Relaxed structures: LaMnFeGe2

A uniaxial stress strained LaMnFeGe2 along [110]. Positive strain is tensile. The atoms and the rest of the lattice relaxed, so that the only stress is the imposed one.

LaMnFeGe2 (I-4m2), +1.5% uniaxial strain along [110], spin-polarized, relaxed in PBE (Quantum ESPRESSO) (doubtful):
{"group": "F222", "cell": {"a": 5.852, "b": 5.915, "c": 10.547}, "sites": [["Fe", "4d", 0.25, 0.25, 0.75], ["Ge", "8g", 0, 0, 0.3699], ["La", "4a", 0, 0, 0], ["Mn", "4c", 0.25, 0.25, 0.25]]}

LaMnFeGe2 (I-4m2), +3% uniaxial strain along [110], spin-polarized, relaxed in PBE (Quantum ESPRESSO) (doubtful):
{"group": "F222", "cell": {"a": 5.869, "b": 6.002, "c": 10.457}, "sites": [["Fe", "4d", 0.25, 0.25, 0.75], ["Ge", "8g", 0, 0, 0.3694], ["La", "4a", 0, 0, 0], ["Mn", "4c", 0.25, 0.25, 0.25]]}

LaMnFeGe2 (I-4m2), +4.5% uniaxial strain along [110], spin-polarized, relaxed in PBE (Quantum ESPRESSO) (doubtful):
{"group": "F222", "cell": {"a": 5.884, "b": 6.09, "c": 10.381}, "sites": [["Fe", "4d", 0.25, 0.25, 0.75], ["Ge", "8g", 0, 0, 0.3689], ["La", "4a", 0, 0, 0], ["Mn", "4c", 0.25, 0.25, 0.25]]}

LaMnFeGe2 (I-4m2), +4.5% uniaxial strain along [110], other dimensions held, spin-polarized, relaxed in PBE (Quantum ESPRESSO):
{"group": "F222", "cell": {"a": 5.828, "b": 6.09, "c": 10.656}, "sites": [["Fe", "4d", 0.25, 0.25, 0.75], ["Ge", "8g", 0, 0, 0.3691], ["La", "4a", 0, 0, 0], ["Mn", "4c", 0.25, 0.25, 0.25]]}
